Relaxed structures from a DFT study of interstitial Zn in Si (Fd-3m)

They can include metastable forms and reference structures, such as a clean host or a free molecule. Learned potentials proposed many of the starting structures, and made any amorphous part.

A periodic cell (Si54Zn), relaxed in DD-RSH-CAM:
55
Lattice="8.1665 -8.1665 0 8.1665 0 8.1665 0 -8.1665 8.1665" pbc="T T T"
Si 7.488 -6.13 2.03
Si 4.761 -3.401 2.03
Si 2.005 -0.718 1.979
Si 8.848 -10.208 3.419
Si 6.125 -7.488 3.397
Si 3.403 -4.764 3.396
Si 4.766 -6.124 4.75
Si 7.484 -8.846 4.756
Si 10.181 -6.117 4.764
Si 2.044 -3.405 4.756
Si 7.484 -3.404 4.757
Si 4.774 -0.709 4.765
Si 8.854 -12.929 6.136
Si 6.126 -10.2 6.136
Si 11.564 -10.216 6.136
Si 3.407 -7.484 6.121
Si 8.841 -7.492 6.136
Si 6.125 -4.766 6.123
Si 7.483 -11.572 7.485
Si 4.766 -8.839 7.479
Si 10.21 -8.847 7.487
Si 2.049 -6.125 7.477
Si 7.484 -6.126 7.479
Si 12.928 -6.128 7.488
Si 4.764 -3.408 7.478
Si 10.138 -3.321 7.525
Si 7.56 -0.752 7.521
Si 8.849 -15.642 8.838
Si 11.563 -12.926 8.846
Si 3.415 -10.203 8.842
Si 14.28 -10.21 8.842
Si 6.132 -7.492 8.848
Si 8.845 -4.775 8.842
Si 6.123 -12.934 8.854
Si 8.847 -10.211 8.852
Si 11.568 -7.487 8.855
Si 10.205 -11.567 10.211
Si 7.491 -8.853 10.209
Si 12.934 -8.85 10.197
Si 4.761 -6.129 10.17
Si 10.207 -6.12 10.195
Si 7.518 -3.368 10.157
Si 11.506 -15.717 11.528
Si 14.35 -12.876 11.528
Si 8.834 -12.927 11.571
Si 6.13 -10.222 11.57
Si 11.563 -10.197 11.572
Si 8.859 -7.491 11.569
Si 12.916 -11.538 12.934
Si 10.213 -8.843 12.922
Si 7.517 -6.139 12.932
Zn 12.917 -14.29 12.957
Si 8.85 -10.205 14.28
Si 14.349 -15.714 14.369
Si 11.501 -12.871 14.374
